Relaxed structures: Hf4GeSi

In Hf4GeSi, every Hf atom was replaced by Ti, Zr or Ta. Each began in the structure of Hf4GeSi, and the atoms and the lattice relaxed within its symmetry.

Hf4GeSi (I422), relaxed in LDA (GPAW):
{"group": "I422", "cell": {"a": 6.471, "c": 5.17}, "sites": [["Ge", "2a", 0, 0, 0], ["Hf", "8j", 0.1561, 0.3439, 0.25], ["Si", "2b", 0, 0, 0.5]]}

Hf4GeSi (I422), relaxed in r2SCAN+rVV10 (VASP):
{"group": "I422", "cell": {"a": 6.554, "c": 5.215}, "sites": [["Ge", "2a", 0, 0, 0], ["Hf", "8j", 0.156, 0.344, 0.25], ["Si", "2b", 0, 0, 0.5]]}

Ti4GeSi (I422), relaxed in PBEsol (our DFT code):
{"group": "I422", "cell": {"a": 6.104, "c": 4.977}, "sites": [["Ge", "2a", 0, 0, 0], ["Si", "2b", 0, 0, 0.5], ["Ti", "8j", 0.1524, 0.3476, 0.25]]}

Ti4GeSi (I422), relaxed in LDA (GPAW):
{"group": "I422", "cell": {"a": 6.035, "c": 4.949}, "sites": [["Ge", "2a", 0, 0, 0], ["Si", "2b", 0, 0, 0.5], ["Ti", "8j", 0.1516, 0.3484, 0.25]]}

Ti4GeSi (I422), relaxed in r2SCAN+rVV10 (VASP):
{"group": "I422", "cell": {"a": 6.151, "c": 4.985}, "sites": [["Ge", "2a", 0, 0, 0], ["Si", "2b", 0, 0, 0.5], ["Ti", "8j", 0.1527, 0.3473, 0.25]]}

Zr4GeSi (I422), relaxed in PBEsol (our DFT code):
{"group": "I422", "cell": {"a": 6.574, "c": 5.315}, "sites": [["Ge", "2a", 0, 0, 0], ["Si", "2b", 0, 0, 0.5], ["Zr", "8j", 0.1569, 0.3431, 0.25]]}

Zr4GeSi (I422), relaxed in LDA (GPAW):
{"group": "I422", "cell": {"a": 6.507, "c": 5.288}, "sites": [["Ge", "2a", 0, 0, 0], ["Si", "2b", 0, 0, 0.5], ["Zr", "8j", 0.1566, 0.3434, 0.25]]}

Zr4GeSi (I422), relaxed in r2SCAN+rVV10 (VASP):
{"group": "I422", "cell": {"a": 6.634, "c": 5.339}, "sites": [["Ge", "2a", 0, 0, 0], ["Si", "2b", 0, 0, 0.5], ["Zr", "8j", 0.1568, 0.3432, 0.25]]}

Ta4GeSi (I422), relaxed in PBEsol (our DFT code):
{"group": "I422", "cell": {"a": 6.155, "c": 5.116}, "sites": [["Ge", "2a", 0, 0, 0], ["Si", "2b", 0, 0, 0.5], ["Ta", "8j", 0.1621, 0.3379, 0.25]]}

Ta4GeSi (I422), relaxed in LDA (GPAW):
{"group": "I422", "cell": {"a": 6.107, "c": 5.096}, "sites": [["Ge", "2a", 0, 0, 0], ["Si", "2b", 0, 0, 0.5], ["Ta", "8j", 0.1617, 0.3383, 0.25]]}

Ta4GeSi (I422), relaxed in r2SCAN+rVV10 (VASP):
{"group": "I422", "cell": {"a": 6.183, "c": 5.121}, "sites": [["Ge", "2a", 0, 0, 0], ["Si", "2b", 0, 0, 0.5], ["Ta", "8j", 0.1625, 0.3375, 0.25]]}

Ta4GeSi (I422), held on the lattice of Hf4GeSi, relaxed in r2SCAN (our DFT code):
{"group": "I422", "cell": {"a": 6.577, "c": 5.234}, "sites": [["Ge", "2a", 0, 0, 0], ["Si", "2b", 0, 0, 0.5], ["Ta", "8j", 0.1651, 0.3349, 0.25]]}

Ta4GeSi (I422), held on the lattice of Hf4GeSi, relaxed in PBEsol (our DFT code):
{"group": "I422", "cell": {"a": 6.526, "c": 5.205}, "sites": [["Ge", "2a", 0, 0, 0], ["Si", "2b", 0, 0, 0.5], ["Ta", "8j", 0.1641, 0.3359, 0.25]]}

Ta4GeSi (I422), held on the lattice of Hf4GeSi, relaxed in LDA (GPAW):
{"group": "I422", "cell": {"a": 6.471, "c": 5.171}, "sites": [["Ge", "2a", 0, 0, 0], ["Si", "2b", 0, 0, 0.5], ["Ta", "8j", 0.1636, 0.3364, 0.25]]}

Ta4GeSi (I422), held on the lattice of Hf4GeSi, relaxed in r2SCAN+rVV10 (VASP):
{"group": "I422", "cell": {"a": 6.554, "c": 5.215}, "sites": [["Ge", "2a", 0, 0, 0], ["Si", "2b", 0, 0, 0.5], ["Ta", "8j", 0.1649, 0.3351, 0.25]]}
